Relaxed structures from a DFT study of C on Al's site in AlAs (F-43m)

They can include metastable forms and reference structures, such as a clean host or a free molecule. Learned potentials proposed many of the starting structures, and made any amorphous part.

A periodic cell (Al26As27C, charge +1), relaxed in r2SCAN with forces of up to 0.15 eV/Å left:
54
Lattice="-8.5181 0 8.5181 0 8.5181 8.5181 -8.5181 8.5181 0" pbc="T T T"
Al -5.707 5.709 0.041
Al -2.801 2.802 0.052
Al -2.802 0.051 2.803
Al -5.675 2.845 2.846
Al -0.048 2.802 2.802
Al -8.475 5.707 2.811
Al -2.846 5.671 2.848
Al -5.708 8.476 2.811
As -4.259 4.258 4.26
As -7.095 7.099 4.274
As -9.934 9.939 4.277
Al -5.712 0.044 5.714
Al -8.471 2.806 5.713
Al -2.843 2.845 5.675
Al -11.359 5.687 5.68
Al -5.671 5.67 5.672
Al -0.04 5.711 5.711
Al -8.514 8.514 5.692
Al -2.807 8.473 5.711
Al -5.684 11.361 5.683
As -7.098 4.275 7.099
As -9.937 7.102 7.101
As -4.275 7.101 7.097
As -12.762 9.938 7.101
As -7.099 9.939 7.099
As -9.933 12.764 7.099
Al -5.714 2.804 8.472
Al -8.517 5.69 8.517
Al -2.807 5.711 8.472
Al -11.346 8.515 8.522
Al -5.692 8.516 8.517
Al -8.516 11.344 8.52
C -8.52 17.029 8.52
As -15.803 9.752 9.747
As -9.752 15.804 9.753
As -9.936 4.278 9.938
As -12.763 7.099 9.941
As -7.101 7.101 9.937
As -9.937 9.938 9.937
As -4.278 9.939 9.937
As -12.775 12.785 9.933
As -7.098 12.766 9.937
Al -8.519 8.517 11.346
Al -5.678 5.685 11.358
Al -11.355 11.36 11.351
As -9.937 7.1 12.763
As -12.776 9.945 12.779
As -7.099 9.938 12.764
As -15.621 12.782 12.776
As -9.94 12.783 12.776
As -12.773 15.629 12.773
As -12.776 12.78 15.62
As -9.748 9.754 15.804
As -15.802 15.809 15.806

A periodic cell (Al26As27C, charge -1), relaxed in r2SCAN:
54
Lattice="-8.5181 0 8.5181 0 8.5181 8.5181 -8.5181 8.5181 0" pbc="T T T"
Al -2.775 2.791 0.018
Al -5.682 2.863 2.838
As -4.248 4.275 4.267
As -7.101 7.11 4.255
As -9.941 9.952 4.261
Al -8.501 2.79 5.744
Al -5.671 5.697 5.682
Al -8.517 8.531 5.679
Al -11.34 11.374 5.699
As -7.086 4.278 7.102
As -9.937 7.105 7.098
As -4.244 7.106 7.114
As -12.776 9.949 7.098
As -7.091 9.952 7.105
As -9.926 12.819 7.113
Al -8.511 5.686 8.526
C -17.016 8.516 8.533
Al -11.356 8.53 8.521
Al -5.665 8.529 8.53
Al -14.241 11.317 8.527
Al -8.511 11.381 8.524
Al -11.314 14.254 8.575
As -15.776 9.835 9.774
As -12.781 7.109 9.935
As -7.086 7.105 9.948
As -9.931 9.953 9.945
As -12.784 12.771 9.938
As -7.098 12.82 9.936
As -9.848 15.779 9.851
As -9.934 4.278 9.952
As -4.254 9.953 9.958
Al -14.251 8.534 11.303
Al -17.028 11.316 11.312
Al -8.56 14.252 11.326
Al -11.326 17.009 11.336
Al -11.351 5.701 11.367
Al -8.506 8.529 11.37
Al -11.361 11.364 11.377
Al -14.182 14.185 11.374
As -9.92 7.109 12.795
As -12.766 9.92 12.788
As -7.078 9.949 12.785
As -15.618 12.77 12.771
As -9.917 12.762 12.804
As -12.77 15.623 12.782
Al -14.177 11.364 14.193
Al -11.36 14.182 14.194
Al -16.981 14.251 14.244
Al -14.214 17.007 14.229
Al -11.284 8.527 14.272
As -12.75 12.761 15.637
As -15.697 15.776 15.707
As -9.752 9.816 15.805
Al -14.225 14.251 16.994

A periodic cell (Al26As27C, charge -2, net moment 1 μB), relaxed in r2SCAN with forces of up to 0.27 eV/Å left:
54
Lattice="-8.5181 0 8.5181 0 8.5181 8.5181 -8.5181 8.5181 0" pbc="T T T"
Al -2.822 2.849 0.039
As -4.278 4.285 4.244
As -7.108 7.157 4.186
As -9.943 9.961 4.204
Al -5.731 5.707 5.637
Al -8.532 8.535 5.637
Al -8.475 2.799 5.703
Al -2.872 2.814 5.652
Al -2.392 8.295 6.194
As -7.079 4.267 7.105
As -9.928 7.113 7.09
As -4.318 7.058 7.116
As -12.815 9.944 7.102
As -7.103 9.957 7.068
As -9.975 12.771 7.056
C -0.978 7.959 7.707
Al -2.932 5.6 8.52
Al -8.53 5.667 8.519
Al -11.375 8.525 8.512
Al -5.717 8.505 8.501
Al -8.547 11.367 8.487
Al -14.267 11.295 8.611
As -10.018 15.747 9.633
As -12.819 7.153 9.944
As -15.701 9.828 9.877
As -9.94 9.941 9.939
As -4.317 9.965 9.916
As -7.117 12.828 9.871
As -9.941 4.293 9.992
As -7.096 7.078 9.951
As -12.774 12.694 9.994
Al -8.549 14.33 11.202
Al -2.83 8.534 11.266
Al -16.937 11.33 11.306
Al -5.717 11.406 11.332
Al -11.378 5.743 11.362
Al -8.526 8.504 11.361
Al -14.152 8.701 11.393
Al -14.17 14.167 11.377
Al -11.365 11.285 11.467
As -9.88 12.805 12.741
As -9.9 7.085 12.803
As -7.079 9.928 12.757
As -15.562 12.732 12.801
As -12.741 15.635 12.756
As -12.558 9.776 12.995
Al -14.078 11.3 14.171
Al -16.978 14.171 14.186
Al -11.331 14.189 14.175
Al -14.237 16.973 14.24
As -12.758 12.806 15.631
As -15.834 15.753 15.64
As -9.576 10.006 16.029
Al -14.264 14.327 16.947

A periodic cell (Al26As27C, net moment 1 μB), relaxed in r2SCAN with forces of up to 0.24 eV/Å left:
54
Lattice="-8.5181 0 8.5181 0 8.5181 8.5181 -8.5181 8.5181 0" pbc="T T T"
Al -2.787 2.794 0.04
Al -0.019 2.798 2.797
Al -5.675 2.857 2.842
Al -8.519 5.727 2.803
Al -11.323 8.517 2.812
Al -5.723 8.499 2.794
As -4.254 4.274 4.262
As -7.101 7.105 4.267
As -9.939 9.943 4.265
Al -8.48 2.795 5.73
Al -2.836 2.853 5.68
Al -11.354 5.669 5.684
Al -5.671 5.688 5.678
Al -14.222 8.519 5.712
Al -8.516 8.528 5.686
Al -2.784 8.491 5.734
As -7.092 4.277 7.102
As -9.934 7.103 7.099
As -4.261 7.104 7.11
As -12.767 9.943 7.096
As -7.096 9.947 7.104
As -9.932 12.79 7.102
Al -5.717 2.799 8.496
Al -14.233 5.728 8.519
Al -8.511 5.692 8.522
C -17.027 8.523 8.523
Al -11.346 8.527 8.518
Al -5.679 8.528 8.526
Al -8.515 11.366 8.52
Al -11.316 14.242 8.526
As -15.799 9.784 9.749
As -9.796 15.804 9.793
As -9.931 4.277 9.943
As -12.768 7.108 9.933
As -7.092 7.105 9.944
As -9.931 9.947 9.941
As -12.777 12.771 9.939
As -7.099 12.79 9.938
As -4.261 9.943 9.951
Al -11.356 5.689 11.362
Al -8.51 8.527 11.358
Al -11.355 11.357 11.369
Al -14.191 14.19 11.365
As -9.926 7.103 12.776
As -12.769 9.922 12.785
As -7.084 9.944 12.774
As -15.617 12.77 12.778
As -9.923 12.769 12.791
As -12.772 15.613 12.782
Al -14.184 11.357 14.199
Al -17.026 14.245 14.24
As -12.765 12.769 15.634
As -9.741 9.775 15.813
As -15.757 15.81 15.762

A periodic cell (Al63As64C, charge +1), relaxed in r2SCAN:
128
Lattice="-11.3574 0 11.3574 0 11.3574 11.3574 -11.3574 11.3574 0" pbc="T T T"
Al -2.792 2.79 0.043
Al -8.563 8.562 0.044
Al -2.792 0.043 2.793
Al -5.686 2.844 2.846
Al -0.042 2.791 2.793
Al -8.51 5.67 2.848
Al -2.846 5.683 2.846
Al -5.671 8.508 2.848
Al -11.313 8.562 2.794
Al -8.563 11.315 2.794
As -4.258 4.257 4.259
As -7.096 7.095 4.262
As -9.933 9.935 4.273
As -12.778 12.779 4.274
Al -8.511 2.844 5.673
Al -2.846 2.844 5.687
Al -5.677 5.674 5.678
Al -14.193 8.521 5.672
Al -8.51 8.509 5.686
Al -2.847 8.509 5.672
Al -11.356 11.355 5.687
Al -5.678 11.358 5.679
Al -8.522 14.192 5.674
As -7.098 4.259 7.098
As -9.941 7.095 7.096
As -4.261 7.096 7.097
As -12.777 9.937 7.099
As -7.096 9.942 7.096
As -15.619 12.771 7.096
As -9.937 12.777 7.099
As -12.772 15.619 7.097
Al -5.671 2.845 8.511
Al -14.193 5.672 8.522
Al -8.511 5.682 8.512
Al -2.847 5.669 8.511
Al -17.043 8.521 8.522
Al -11.357 8.517 8.519
Al -5.685 8.51 8.511
Al -14.196 11.356 8.519
Al -8.519 11.355 8.519
Al -11.358 14.194 8.519
Al -5.673 14.192 8.522
Al -8.522 17.041 8.522
Al -8.565 0.043 8.566
Al -11.315 2.79 8.566
Al -0.043 8.562 8.565
Al -2.793 11.314 8.564
As -9.937 4.271 9.937
As -12.777 7.099 9.938
As -7.096 7.096 9.941
As -15.617 9.938 9.938
As -9.937 9.936 9.938
As -4.272 9.936 9.935
As -18.441 12.779 9.937
As -12.777 12.776 9.938
As -7.099 12.777 9.937
As -15.619 15.619 9.944
As -9.937 15.616 9.937
As -12.779 18.44 9.935
Al -8.565 2.79 11.315
Al -2.793 8.562 11.314
Al -11.357 5.686 11.358
Al -14.196 8.518 11.358
Al -8.518 8.517 11.357
Al -17.027 11.355 11.359
Al -11.356 11.355 11.358
Al -5.687 11.356 11.357
Al -14.195 14.194 11.357
Al -8.519 14.194 11.358
Al -17.037 17.036 11.361
Al -11.357 17.026 11.358
C -11.358 22.71 11.359
As -21.486 12.587 12.587
As -12.587 21.485 12.587
As -12.778 4.272 12.779
As -15.619 7.096 12.772
As -9.938 7.099 12.777
As -18.442 9.935 12.782
As -12.777 9.937 12.777
As -7.098 9.937 12.777
As -15.616 12.777 12.778
As -9.937 12.776 12.778
As -4.273 12.778 12.778
As -18.49 15.581 12.769
As -12.778 15.616 12.778
As -7.096 15.619 12.772
As -9.935 18.441 12.78
As -15.579 18.492 12.77
Al -8.521 5.671 14.193
Al -11.358 8.518 14.196
Al -5.671 8.521 14.193
Al -14.195 11.355 14.196
Al -8.518 11.356 14.196
Al -17.042 14.192 14.193
Al -11.356 14.194 14.196
Al -14.192 17.042 14.193
As -12.773 7.096 15.619
As -15.619 9.942 15.619
As -9.938 9.937 15.617
As -18.49 12.77 15.582
As -12.777 12.777 15.616
As -7.096 12.772 15.619
As -21.302 15.581 15.582
As -15.615 15.616 15.614
As -9.943 15.619 15.62
As -18.456 18.457 15.616
As -12.769 18.492 15.58
As -15.58 21.304 15.581
Al -8.521 8.521 17.043
Al -11.358 11.355 17.028
Al -14.193 14.193 17.041
Al -22.711 17.035 17.036
Al -17.036 17.035 17.036
Al -11.361 17.035 17.037
Al -17.037 22.708 17.036
As -12.78 9.935 18.443
As -9.937 12.778 18.442
As -15.582 12.771 18.491
As -18.457 15.616 18.457
As -12.77 15.581 18.491
As -21.302 18.492 18.492
As -15.616 18.457 18.456
As -18.492 21.304 18.493
As -15.581 15.581 21.302
As -18.492 18.492 21.303
As -12.587 12.587 21.486
As -21.486 21.486 21.487
Al -17.035 17.035 22.711

A periodic cell (Al63As64C, charge -1), relaxed in r2SCAN:
128
Lattice="-11.3574 0 11.3574 0 11.3574 11.3574 -11.3574 11.3574 0" pbc="T T T"
Al -2.773 2.772 0.006
Al -5.677 2.836 2.839
As -9.946 9.937 4.247
As -4.258 4.263 4.26
As -7.103 7.104 4.254
As -12.785 12.775 4.25
Al -5.679 5.684 5.678
Al -8.529 8.522 5.673
Al -11.361 11.358 5.666
Al -5.678 11.358 5.68
Al -14.194 14.192 5.677
As -7.097 4.263 7.098
As -9.944 7.096 7.099
As -4.256 7.102 7.101
As -12.776 9.937 7.096
As -7.1 9.937 7.1
As -15.619 12.774 7.096
As -9.937 12.776 7.091
As -12.777 15.618 7.099
Al -8.52 5.678 8.521
Al -11.361 8.515 8.52
Al -5.674 8.52 8.527
Al -14.198 11.354 8.517
Al -8.517 11.362 8.518
Al -17.038 14.192 8.52
Al -11.354 14.195 8.515
Al -14.187 17.046 8.528
Al -8.515 17.035 8.518
Al -11.352 2.772 8.585
Al -2.761 11.356 8.598
As -9.937 4.261 9.937
As -12.782 7.088 9.933
As -7.097 7.096 9.945
As -15.617 9.937 9.938
As -9.936 9.939 9.937
As -4.25 9.933 9.945
As -18.463 12.774 9.93
As -12.776 12.777 9.938
As -7.091 12.777 9.939
As -15.615 15.618 9.937
As -9.942 15.617 9.94
As -12.774 18.479 9.942
C -11.355 0.008 11.36
Al -8.581 2.779 11.357
Al -11.357 5.672 11.359
Al -14.194 8.515 11.354
Al -8.519 8.515 11.362
Al -17.048 11.357 11.354
Al -11.357 11.356 11.358
Al -5.666 11.356 11.361
Al -14.199 14.195 11.36
Al -8.516 14.196 11.354
Al -17.036 17.027 11.371
Al -11.359 17.052 11.356
Al -14.143 19.935 11.391
As -21.45 12.656 12.618
As -12.678 21.44 12.669
As -12.778 4.26 12.778
As -15.617 7.097 12.77
As -9.933 7.091 12.783
As -18.467 9.936 12.769
As -12.778 9.939 12.779
As -7.096 9.937 12.777
As -15.622 12.776 12.778
As -9.938 12.778 12.777
As -4.254 12.774 12.788
As -18.481 15.585 12.765
As -12.775 15.617 12.773
As -7.101 15.618 12.778
As -15.599 18.466 12.773
As -9.944 18.479 12.77
Al -11.355 2.778 14.133
Al -19.951 11.363 14.12
Al -11.391 19.937 14.138
Al -14.193 5.678 14.194
Al -17.041 8.522 14.187
Al -11.353 8.515 14.197
Al -14.197 11.361 14.199
Al -8.516 11.355 14.199
Al -17.05 14.192 14.199
Al -11.361 14.195 14.199
Al -19.874 17.013 14.199
Al -14.198 17.035 14.199
Al -8.53 17.049 14.185
Al -17.029 19.868 14.199
Al -14.159 22.686 14.158
As -12.77 7.095 15.617
As -15.614 9.937 15.616
As -9.937 9.937 15.619
As -18.485 12.756 15.586
As -12.777 12.777 15.624
As -7.096 12.775 15.62
As -21.308 15.585 15.591
As -15.614 15.604 15.619
As -9.937 15.618 15.614
As -18.456 18.445 15.616
As -12.771 18.468 15.599
As -15.606 21.292 15.606
Al -14.186 8.52 17.041
Al -11.354 11.356 17.049
Al -19.873 14.192 17.021
Al -8.519 14.193 17.039
Al -22.701 17.028 17.037
Al -17.035 17.024 17.038
Al -11.367 17.028 17.037
Al -19.873 19.867 17.044
Al -14.198 19.868 17.03
Al -17.035 22.695 17.037
Al -14.196 14.19 17.055
As -12.769 9.934 18.467
As -15.583 12.753 18.49
As -9.928 12.773 18.461
As -18.453 15.604 18.458
As -12.758 15.581 18.485
As -15.613 18.444 18.459
As -21.299 18.467 18.475
As -18.465 21.293 18.466
Al -17.018 14.19 19.877
Al -14.197 17.009 19.875
Al -22.681 19.935 19.932
Al -17.041 19.868 19.874
Al -19.914 22.687 19.914
As -15.587 15.581 21.313
As -18.472 18.469 21.301
As -21.401 21.44 21.397
As -12.618 12.647 21.456
Al -17.035 17.027 22.704
Al -19.932 19.938 22.681

A periodic cell (Al63As64C, net moment 1 μB), relaxed in r2SCAN:
128
Lattice="-11.3574 0 11.3574 0 11.3574 11.3574 -11.3574 11.3574 0" pbc="T T T"
Al -2.779 2.777 0.027
Al -8.576 8.577 0.006
Al -2.791 0.002 2.792
Al -5.68 2.838 2.841
Al -0.021 2.78 2.779
Al -2.841 5.681 2.841
Al -5.68 8.518 2.838
Al -11.354 8.578 2.782
Al -8.584 11.336 2.774
As -4.258 4.26 4.259
As -7.099 7.1 4.258
As -9.942 9.938 4.261
As -12.779 12.775 4.26
Al -8.516 2.839 5.677
Al -2.84 2.837 5.68
Al -5.679 5.678 5.679
Al -8.519 8.517 5.678
Al -2.838 8.517 5.679
Al -11.361 11.356 5.681
Al -5.678 11.353 5.68
Al -11.355 17.032 5.678
As -7.099 4.259 7.099
As -9.941 7.1 7.099
As -4.259 7.1 7.099
As -12.782 9.931 7.094
As -7.101 9.94 7.102
As -15.615 12.774 7.1
As -9.937 12.778 7.096
As -12.775 15.614 7.099
Al -5.679 2.837 8.518
Al -8.517 5.681 8.517
Al -2.84 5.678 8.519
Al -11.361 8.517 8.52
Al -5.678 8.517 8.52
Al -14.196 11.352 8.52
Al -8.52 11.359 8.521
Al -11.355 14.194 8.52
Al -8.566 0.003 8.566
Al -11.332 2.778 8.579
Al -0.005 8.576 8.575
Al -2.775 11.332 8.586
As -9.938 4.267 9.938
As -12.782 7.094 9.933
As -7.1 7.1 9.94
As -15.621 9.931 9.933
As -9.938 9.936 9.937
As -4.261 9.935 9.945
As -18.456 12.774 9.937
As -12.777 12.777 9.938
As -7.095 12.778 9.937
As -15.616 15.614 9.94
As -9.936 15.619 9.936
As -12.777 18.458 9.937
Al -8.578 2.782 11.337
C -11.355 0.015 11.356
Al -11.357 5.683 11.357
Al -14.196 8.517 11.355
Al -8.52 8.516 11.361
Al -2.783 8.572 11.354
Al -17.033 11.357 11.355
Al -11.357 11.356 11.358
Al -5.682 11.355 11.361
Al -14.195 14.194 11.36
Al -8.52 14.194 11.355
Al -17.038 17.032 11.36
Al -11.359 17.036 11.357
Al -5.677 17.032 11.356
As -21.472 12.617 12.598
As -12.63 21.466 12.625
As -12.777 4.267 12.778
As -15.616 7.1 12.775
As -9.932 7.091 12.783
As -18.455 9.939 12.773
As -12.777 9.937 12.777
As -7.096 9.931 12.782
As -15.619 12.778 12.779
As -9.938 12.777 12.777
As -4.262 12.773 12.783
As -18.486 15.581 12.766
As -12.78 15.619 12.78
As -7.1 15.614 12.775
As -15.589 18.479 12.769
As -9.941 18.46 12.775
Al -11.354 8.516 14.195
Al -14.194 11.358 14.195
Al -8.52 11.352 14.196
Al -17.047 14.191 14.197
Al -11.36 14.194 14.196
Al -19.874 17.017 14.198
Al -14.199 17.04 14.2
Al -8.52 17.037 14.195
Al -17.027 19.868 14.2
As -12.775 7.1 15.616
As -15.614 9.94 15.614
As -9.934 9.931 15.621
As -18.49 12.76 15.583
As -12.779 12.778 15.621
As -7.1 12.774 15.615
As -21.307 15.58 15.586
As -15.616 15.608 15.618
As -9.941 15.615 15.615
As -18.456 18.447 15.617
As -12.767 18.481 15.588
As -15.594 21.298 15.595
Al -11.355 11.356 17.035
Al -19.876 14.191 17.026
Al -14.196 14.191 17.05
Al -17.036 17.027 17.037
Al -11.36 17.031 17.039
Al -19.874 19.868 17.046
Al -14.199 19.867 17.028
Al -17.037 22.708 17.037
As -12.774 9.937 18.455
As -15.581 12.759 18.493
As -9.933 12.774 18.453
As -18.456 15.609 18.457
As -12.764 15.578 18.49
As -15.616 18.446 18.458
As -21.304 18.48 18.485
As -18.479 21.298 18.48
Al -17.024 14.192 19.877
Al -19.874 17.041 19.875
Al -14.196 17.017 19.877
Al -17.045 19.867 19.874
As -15.583 15.578 21.31
As -18.485 18.481 21.306
As -21.447 21.468 21.444
As -12.598 12.613 21.475

A periodic cell (Al26As27C, charge -1), relaxed in r2SCAN with forces of up to 0.13 eV/Å left:
54
Lattice="-8.5181 0 8.5181 0 8.5181 8.5181 -8.5181 8.5181 0" pbc="T T T"
Al -2.749 2.755 0.042
Al -5.739 5.742 0.003
Al -8.517 5.741 2.778
Al -11.28 8.536 2.795
As -4.275 4.261 4.243
As -7.097 7.134 4.232
As -9.914 9.969 4.25
Al -5.716 5.677 5.649
Al -2.86 2.825 5.66
Al -11.327 5.671 5.71
Al -0.061 5.698 5.68
Al -8.515 8.53 5.671
Al -2.822 8.488 5.698
Al -8.477 2.754 5.769
Al -14.241 8.534 5.76
As -7.077 4.255 7.121
As -9.916 7.117 7.12
As -4.304 7.093 7.069
As -12.786 9.968 7.123
As -7.092 9.951 7.1
As -9.965 12.757 7.072
C -0.695 7.771 7.826
Al -8.508 5.669 8.531
Al -2.843 5.696 8.455
Al -11.365 8.529 8.522
Al -5.684 8.511 8.514
Al -8.534 11.361 8.502
Al -14.201 11.362 8.622
As -9.87 15.703 9.682
As -12.805 7.135 9.941
As -15.68 9.923 9.874
As -4.263 9.93 9.944
As -9.937 9.951 9.945
As -7.109 12.776 9.927
As -9.917 4.255 9.963
As -7.083 7.096 9.954
As -12.736 12.824 9.968
Al -11.386 5.68 11.324
Al -14.227 8.631 11.329
Al -8.523 8.511 11.354
Al -16.932 11.363 11.354
Al -11.339 11.382 11.389
Al -5.688 11.357 11.35
Al -14.155 14.223 11.4
As -9.965 7.094 12.736
As -7.092 9.927 12.776
As -12.744 9.958 12.811
As -15.586 12.826 12.82
As -9.889 12.774 12.814
As -12.731 15.653 12.824
Al -14.166 11.382 14.215
As -12.741 12.774 15.667
As -15.871 15.704 15.69
As -9.805 9.67 15.751

A periodic cell (Al26As27C, charge +1), relaxed in HSE06:
54
Lattice="-8.5181 0 8.5181 0 8.5181 8.5181 -8.5181 8.5181 0" pbc="T T T"
Al -2.799 2.801 0.035
Al -5.715 5.716 0.048
Al -2.803 0.041 2.803
Al -5.67 2.838 2.844
Al -0.036 2.803 2.801
Al -8.476 5.718 2.802
Al -2.84 5.671 2.844
Al -5.717 8.479 2.802
As -4.258 4.261 4.26
As -7.096 7.102 4.274
As -9.931 9.938 4.27
Al -5.719 0.051 5.718
Al -8.48 2.798 5.723
Al -2.841 2.839 5.674
Al -5.674 5.673 5.678
Al -0.042 5.715 5.714
Al -8.515 8.516 5.694
Al -2.801 8.486 5.717
As -7.104 4.275 7.101
As -9.944 7.093 7.09
As -4.268 7.105 7.095
As -12.759 9.939 7.106
As -7.09 9.948 7.092
As -9.938 12.765 7.1
Al -5.722 2.799 8.476
Al -8.519 5.693 8.52
Al -2.804 5.717 8.478
Al -11.34 8.515 8.523
Al -5.691 8.516 8.515
Al -8.518 11.342 8.519
C -8.511 17.021 8.518
As -15.811 9.75 9.745
As -9.752 15.813 9.748
As -9.935 4.27 9.934
As -12.762 7.103 9.943
As -7.091 7.095 9.944
As -9.945 9.949 9.947
As -4.268 9.938 9.93
As -12.773 12.779 9.922
As -7.099 12.761 9.941
Al -8.522 8.515 11.343
Al -11.362 11.366 11.363
Al -14.187 14.193 11.364
As -9.943 7.104 12.767
As -12.779 9.927 12.773
As -7.107 9.941 12.762
As -15.625 12.785 12.784
As -9.919 12.784 12.771
As -12.781 15.637 12.783
Al -14.19 11.364 14.193
Al -11.363 14.191 14.188
As -12.786 12.789 15.631
As -9.743 9.746 15.816
As -15.801 15.807 15.802

A periodic cell (Al26As27C, net moment 1 μB), relaxed in HSE06:
54
Lattice="-8.5181 0 8.5181 0 8.5181 8.5181 -8.5181 8.5181 0" pbc="T T T"
Al -2.781 2.79 0.037
Al -0.02 2.792 2.794
Al -5.68 2.855 2.838
Al -8.532 5.729 2.804
Al -11.32 8.511 2.809
Al -5.724 8.507 2.791
As -4.256 4.269 4.262
As -7.101 7.104 4.258
As -9.942 9.941 4.265
Al -8.481 2.791 5.737
Al -2.828 2.856 5.685
Al -5.671 5.69 5.677
Al -14.225 8.515 5.718
Al -8.515 8.524 5.684
Al -2.78 8.498 5.738
As -7.09 4.279 7.103
As -9.94 7.102 7.096
As -4.255 7.102 7.111
As -12.765 9.944 7.091
As -7.091 9.95 7.099
As -9.929 12.802 7.109
Al -5.722 2.791 8.495
Al -14.231 5.73 8.506
Al -8.513 5.693 8.522
C -17.025 8.525 8.523
Al -11.35 8.525 8.52
Al -5.678 8.524 8.525
Al -8.513 11.366 8.522
Al -11.315 14.247 8.539
As -15.801 9.783 9.748
As -9.793 15.808 9.793
As -9.932 4.279 9.944
As -12.773 7.104 9.935
As -7.086 7.099 9.95
As -9.937 9.951 9.944
As -12.785 12.767 9.927
As -7.1 12.803 9.937
As -4.26 9.941 9.951
Al -11.356 5.688 11.365
Al -8.51 8.525 11.357
Al -11.362 11.364 11.37
Al -14.183 14.186 11.37
As -9.924 7.104 12.781
As -12.769 9.921 12.785
As -7.084 9.942 12.777
As -15.625 12.769 12.77
As -9.918 12.764 12.796
As -12.773 15.625 12.783
Al -14.183 11.364 14.194
Al -17.017 14.246 14.24
Al -11.359 14.187 14.195
As -12.758 12.766 15.636
As -9.738 9.773 15.817
As -15.76 15.81 15.763

A periodic cell (Al26As27C, charge -1), relaxed in HSE06:
54
Lattice="-8.5181 0 8.5181 0 8.5181 8.5181 -8.5181 8.5181 0" pbc="T T T"
C -8.502 8.504 0.018
Al -5.682 2.862 2.835
As -4.255 4.277 4.267
As -7.105 7.11 4.252
As -9.942 9.951 4.26
Al -5.671 5.704 5.684
Al -8.517 8.532 5.679
Al -11.338 11.382 5.695
Al -8.502 2.787 5.753
As -7.085 4.28 7.104
As -9.937 7.108 7.099
As -4.244 7.109 7.121
As -12.772 9.953 7.092
As -7.092 9.955 7.103
As -9.922 12.823 7.114
Al -11.286 2.789 8.536
Al -8.511 5.692 8.523
Al -11.356 8.534 8.52
Al -5.669 8.533 8.531
Al -14.245 11.312 8.525
Al -8.511 11.381 8.526
Al -11.313 14.254 8.581
As -15.786 9.825 9.763
As -9.93 4.282 9.95
As -12.78 7.109 9.932
As -9.932 9.954 9.946
As -12.787 12.764 9.931
As -7.099 12.823 9.937
As -9.854 15.788 9.85
As -7.088 7.107 9.951
As -4.249 9.949 9.957
Al -14.254 8.537 11.297
Al -17.028 11.312 11.307
Al -8.568 14.257 11.322
Al -11.332 17.006 11.345
Al -11.353 5.701 11.368
Al -8.505 8.534 11.37
Al -11.362 11.365 11.38
Al -14.185 14.182 11.37
As -9.915 7.107 12.792
As -12.764 9.907 12.79
As -7.077 9.951 12.79
As -15.624 12.764 12.769
As -9.909 12.758 12.804
As -12.77 15.609 12.785
Al -14.174 11.364 14.192
Al -11.353 14.179 14.199
Al -16.973 14.255 14.243
Al -14.208 17.006 14.224
Al -11.278 8.525 14.276
As -12.748 12.76 15.643
As -15.699 15.788 15.707
As -9.745 9.804 15.815
Al -14.229 14.255 16.988

A periodic cell (Al26As27C, charge -3), relaxed in HSE06:
54
Lattice="-8.5181 0 8.5181 0 8.5181 8.5181 -8.5181 8.5181 0" pbc="T T T"
As -7.16 7.117 4.127
As -4.296 4.265 4.218
As -9.952 9.97 4.204
Al -5.878 5.588 5.579
Al -8.531 8.521 5.613
Al -2.857 2.845 5.655
Al -2.618 8.229 6.204
As -4.492 6.895 7.049
As -7.193 4.18 7.084
As -9.923 7.113 7.087
As -7.096 9.935 7.06
As -12.795 9.95 7.089
As -9.952 12.796 7.067
C -1.601 8.294 7.819
Al -14.132 5.761 8.391
Al -11.125 2.84 8.496
Al -3.021 5.549 8.475
Al -8.521 5.662 8.531
Al -11.365 8.53 8.521
Al -5.688 8.471 8.483
Al -8.525 11.368 8.481
Al -14.311 11.259 8.578
As -10.229 15.842 9.485
As -4.273 10.015 9.803
As -7.08 12.849 9.818
As -9.918 9.941 9.945
As -12.76 7.134 9.981
As -7.088 7.086 9.961
As -15.663 9.814 9.97
As -12.817 12.64 9.994
As -9.901 4.32 10.056
Al -8.604 14.392 11.017
Al -2.883 8.593 11.237
Al -5.706 11.386 11.264
Al -11.321 5.756 11.43
Al -8.511 8.504 11.387
Al -16.9 11.357 11.371
Al -14.168 14.157 11.382
Al -14.102 8.652 11.459
Al -11.335 11.294 11.471
As -7.051 9.935 12.745
As -9.841 12.839 12.661
As -12.707 15.634 12.716
As -9.878 7.118 12.879
As -15.546 12.774 12.87
As -12.513 9.799 13.061
Al -11.293 14.179 14.13
Al -8.611 11.201 14.205
Al -14.057 11.326 14.224
Al -14.186 16.95 14.208
Al -16.905 14.285 14.314
As -12.635 12.773 15.637
As -15.617 15.764 15.72
As -9.224 9.997 16.254

A periodic cell (Al26As27C, charge -2, net moment 1 μB), relaxed in HSE06:
54
Lattice="-8.5181 0 8.5181 0 8.5181 8.5181 -8.5181 8.5181 0" pbc="T T T"
Al -2.807 2.845 0.043
As -4.285 4.293 4.238
As -7.115 7.159 4.183
As -9.945 9.966 4.201
Al -2.876 2.821 5.646
Al -5.741 5.712 5.634
Al -8.537 8.532 5.639
Al -8.477 2.791 5.721
Al -2.382 8.253 6.204
As -7.075 4.27 7.109
As -9.937 7.112 7.092
As -4.328 7.051 7.123
As -12.818 9.944 7.091
As -7.107 9.951 7.073
As -9.975 12.776 7.054
C -0.957 7.957 7.735
Al -2.935 5.601 8.519
Al -8.526 5.671 8.521
Al -11.378 8.53 8.512
Al -5.713 8.508 8.511
Al -8.547 11.369 8.488
Al -14.265 11.293 8.601
As -10.005 15.761 9.604
As -12.82 7.154 9.939
As -15.713 9.826 9.856
As -9.943 9.948 9.945
As -4.317 9.979 9.915
As -7.118 12.84 9.861
As -9.928 4.291 9.995
As -7.095 7.085 9.959
As -12.774 12.686 9.99
Al -8.555 14.339 11.192
Al -2.83 8.544 11.253
Al -16.928 11.328 11.307
Al -5.729 11.414 11.328
Al -11.376 5.742 11.352
Al -8.524 8.511 11.366
Al -14.147 8.703 11.397
Al -14.167 14.161 11.374
Al -11.367 11.286 11.476
As -9.879 12.81 12.746
As -12.737 15.637 12.744
As -9.895 7.074 12.798
As -7.077 9.932 12.763
As -15.548 12.722 12.805
As -12.546 9.767 13.01
Al -14.071 11.29 14.183
Al -16.971 14.168 14.182
Al -11.34 14.19 14.173
Al -14.24 16.965 14.235
As -12.755 12.807 15.633
As -15.871 15.768 15.65
As -9.574 9.979 16.04
Al -14.268 14.337 16.937
